Relaxed structures: CdZn3S2Te2

One point defect at a time was put into CdZn3S2Te2: S vacancy (next to 2 Cd and 2 Zn); Zn-on-S antisite (next to 1 Cd and 3 Zn). The perfect cell has 32 atoms. Its lattice was held, and the atoms relaxed.

CdZn3S2Te2 (Pm), relaxed in r2SCAN:
{"group": "Pm", "cell": {"a": 7.18, "b": 4.157, "c": 7.225, "beta": 109.72}, "sites": [["Cd", "1b", 0.5271, 0.5, 0.0103], ["S", "1a", 0.6335, 0, 0.8601], ["S", "1b", 0.6268, 0.5, 0.3921], ["Te", "1a", 0.1249, 0, 0.3747], ["Te", "1b", 0.1151, 0.5, 0.8712], ["Zn", "1a", 0.524, 0, 0.509], ["Zn", "1a", 0.976, 0, 0.9918], ["Zn", "1b", 0.9727, 0.5, 0.4908]]}

CdZn3S2Te2 (Pm), relaxed in r2SCAN+SOC:
{"group": "Pm", "cell": {"a": 7.183, "b": 4.153, "c": 7.23, "beta": 109.74}, "sites": [["Cd", "1a", 0.5271, 0, 0.0104], ["S", "1a", 0.6269, 0, 0.3921], ["S", "1b", 0.6334, 0.5, 0.8601], ["Te", "1a", 0.1152, 0, 0.8711], ["Te", "1b", 0.125, 0.5, 0.3746], ["Zn", "1a", 0.9726, 0, 0.4908], ["Zn", "1b", 0.524, 0.5, 0.5092], ["Zn", "1b", 0.9758, 0.5, 0.9917]]}

A neutral S vacancy (next to 2 Cd and 2 Zn) in CdZn3S2Te2 (Pm), 32-atom cell, relaxed in r2SCAN:
31
Lattice="0 -8.3138 0 4.7644 4.1569 6.785 -9.5959 0 6.8325" pbc="T T T"
Te -0.058 0 2.529
Te -0.025 -4.157 2.578
S -3.575 -6.227 2.723
S -3.575 -2.087 2.723
Zn -1.362 -6.209 3.472
Zn -4.568 -4.157 3.505
Zn 2.455 -4.157 3.541
Zn -1.362 -2.105 3.472
Zn -4.608 0 3.481
S -4.591 -4.157 5.893
S 2.365 -4.157 5.887
S -4.738 0 5.886
Te -1.099 -2.031 6.045
Te -1.099 2.031 6.045
Zn 4.531 -4.157 6.659
Cd -5.924 -6.171 6.765
Zn -2.407 -4.157 6.825
Cd -5.924 -2.143 6.765
Zn -2.563 0 6.761
Zn 4.043 0 6.798
Cd 1.653 -1.628 6.87
Cd 1.653 1.628 6.87
S -6.045 -6.223 9.403
Te -2.432 -4.157 9.445
S -6.045 -2.091 9.403
Te -2.387 0 9.387
Zn -7.066 0 9.598
Zn -3.809 -2.04 10.168
Zn -3.809 2.04 10.168
Te -3.9 -1.958 12.77
Te -3.9 1.958 12.77

A neutral S vacancy (next to 2 Cd and 2 Zn) in CdZn3S2Te2 (Pm), 32-atom cell, relaxed in PBEsol:
31
Lattice="0 -8.2445 0 4.7351 4.1223 6.7328 -9.5243 0 6.7712" pbc="T T T"
Te -0.015 -4.122 2.546
Te -0.06 0 2.507
S -3.545 -6.175 2.692
S -3.545 -2.07 2.692
Zn -1.347 -6.153 3.442
Zn -1.347 -2.091 3.442
Zn -4.569 0 3.449
Zn -4.533 -4.122 3.472
Zn 2.451 -4.122 3.505
S -4.556 -4.122 5.846
S 2.342 -4.122 5.843
S -4.711 0 5.838
Te -1.078 -2.011 5.999
Te -1.078 2.011 5.999
Zn 4.503 -4.122 6.605
Cd -5.885 -6.117 6.709
Cd -5.885 -2.127 6.709
Zn -2.549 0 6.703
Zn 3.986 0 6.74
Zn -2.386 -4.122 6.77
Cd 1.647 -1.62 6.819
Cd 1.647 1.62 6.819
S -5.993 -6.163 9.319
S -5.993 -2.081 9.319
Te -2.355 0 9.309
Te -2.401 -4.122 9.374
Zn -7.01 0 9.521
Zn -3.775 -2.023 10.085
Zn -3.775 2.023 10.085
Te -3.87 -1.929 12.669
Te -3.87 1.929 12.669

A neutral S vacancy (next to 2 Cd and 2 Zn) in CdZn3S2Te2 (Pm), 32-atom cell, relaxed in r2SCAN+SOC:
31
Lattice="0 -8.3064 0 4.765 4.1532 6.7882 -9.6016 0 6.8389" pbc="T T T"
Te -0.059 0 2.531
Te -0.025 -4.153 2.58
S -3.577 -6.221 2.724
S -3.577 -2.085 2.724
Zn -1.365 -6.203 3.474
Zn -4.571 -4.153 3.509
Zn 2.456 -4.153 3.543
Zn -1.365 -2.103 3.474
Zn -4.609 0 3.486
S -4.594 -4.153 5.898
S 2.364 -4.153 5.89
S -4.74 0 5.891
Te -1.1 -2.029 6.048
Te -1.1 2.029 6.048
Zn 4.53 -4.153 6.664
Cd -5.928 -6.166 6.77
Zn -2.411 -4.153 6.83
Cd -5.928 -2.141 6.77
Zn -2.566 0 6.768
Zn 4.043 0 6.802
Cd 1.652 -1.625 6.874
Cd 1.652 1.625 6.874
S -6.05 -6.216 9.408
S -6.05 -2.09 9.408
Te -2.39 0 9.395
Te -2.434 -4.153 9.451
Zn -7.071 0 9.604
Zn -3.815 -2.039 10.175
Zn -3.815 2.039 10.175
Te -3.904 -1.957 12.778
Te -3.904 1.957 12.778

A neutral Zn-on-S antisite (next to 1 Cd and 3 Zn) in CdZn3S2Te2 (Pm), 32-atom cell, relaxed in r2SCAN:
32
Lattice="0 -8.3138 0 4.7644 4.1569 6.785 -9.5959 0 6.8325" pbc="T T T"
Te -0.04 -4.123 2.465
Te -0.04 -0.034 2.465
S -3.683 -2.078 2.656
S -3.611 -6.235 2.803
Zn -1.333 -6.235 3.347
Zn -1.457 -2.078 3.263
Zn -4.649 -4.146 3.514
Zn -4.649 -0.011 3.514
Zn 2.292 -3.919 3.681
Zn 2.292 -0.238 3.681
Te -1.188 -2.078 5.828
Te -1.281 -6.235 5.928
S -4.704 -4.096 5.862
S -4.704 -0.061 5.862
Te -8.175 -6.235 6.048
S 2.474 -4.079 5.991
S 2.474 -0.078 5.991
Zn -2.546 -4.076 6.689
Zn -2.546 -0.081 6.689
Cd -6.005 -2.078 6.798
Cd 1.347 2.078 6.849
Cd 1.3 -2.078 7.067
Cd -5.364 -6.235 7.221
Te -2.364 -4.076 9.293
Te -2.364 -0.081 9.293
S -6.078 -2.078 9.536
Zn -3.789 2.078 9.494
Zn -6.336 2.078 9.799
Zn -3.795 -2.078 10.239
Te -3.816 2.078 12.342
Zn -4.867 -4.132 13.445
Zn -4.867 -0.025 13.445

A neutral Zn-on-S antisite (next to 1 Cd and 3 Zn) in CdZn3S2Te2 (Pm), 32-atom cell, relaxed in PBEsol:
32
Lattice="0 -8.2445 0 4.7351 4.1223 6.7328 -9.5243 0 6.7712" pbc="T T T"
Te -0.023 -4.085 2.447
Te -0.023 -0.037 2.447
S -3.666 -2.061 2.625
S -3.586 -6.183 2.782
Zn -1.451 -2.061 3.228
Zn -1.316 -6.183 3.314
Zn -4.615 -4.111 3.482
Zn -4.615 -0.011 3.482
Zn 2.302 -3.868 3.645
Zn 2.302 -0.254 3.645
S -4.679 -4.067 5.819
Te -1.17 -2.061 5.777
S -4.679 -0.056 5.819
Te -1.271 -6.183 5.882
S 2.462 -4.045 5.946
S 2.462 -0.077 5.946
Te -8.099 -6.183 6.002
Zn -2.531 -4.04 6.634
Zn -2.531 -0.082 6.634
Cd -5.965 -2.061 6.733
Cd 1.339 2.061 6.788
Cd 1.296 -2.061 7.012
Cd -5.34 -6.183 7.163
Te -2.343 -4.044 9.22
Te -2.343 -0.079 9.22
S -6.015 -2.061 9.439
Zn -3.776 2.061 9.42
Zn -6.312 2.061 9.73
Zn -3.759 -2.061 10.157
Te -3.781 2.061 12.221
Zn -4.822 -4.099 13.335
Zn -4.822 -0.023 13.335

A neutral Zn-on-S antisite (next to 1 Cd and 3 Zn) in CdZn3S2Te2 (Pm), 32-atom cell, relaxed in r2SCAN+SOC:
32
Lattice="0 -8.3064 0 4.765 4.1532 6.7882 -9.6016 0 6.8389" pbc="T T T"
Te -0.039 -4.12 2.467
Te -0.039 -0.033 2.467
S -3.684 -2.077 2.658
S -3.614 -6.23 2.805
Zn -1.336 -6.23 3.35
Zn -1.457 -2.077 3.266
Zn -4.651 -4.141 3.518
Zn -4.651 -0.012 3.518
Zn 2.295 -3.92 3.684
Zn 2.295 -0.233 3.684
Te -1.19 -2.077 5.832
Te -1.282 -6.23 5.932
S -4.708 -4.092 5.866
S -4.708 -0.061 5.866
S 2.474 -4.076 5.995
S 2.474 -0.078 5.995
Te -8.18 -6.23 6.053
Zn -2.55 -4.073 6.694
Zn -2.55 -0.081 6.694
Cd -6.01 -2.077 6.806
Cd 1.345 2.077 6.855
Cd 1.298 -2.077 7.071
Cd -5.369 -6.23 7.224
Te -2.366 -4.072 9.299
Te -2.366 -0.082 9.299
S -6.083 -2.077 9.544
Zn -3.794 2.077 9.499
Zn -6.339 2.077 9.8
Zn -3.802 -2.077 10.246
Te -3.819 2.077 12.35
Zn -4.873 -4.128 13.455
Zn -4.873 -0.025 13.455
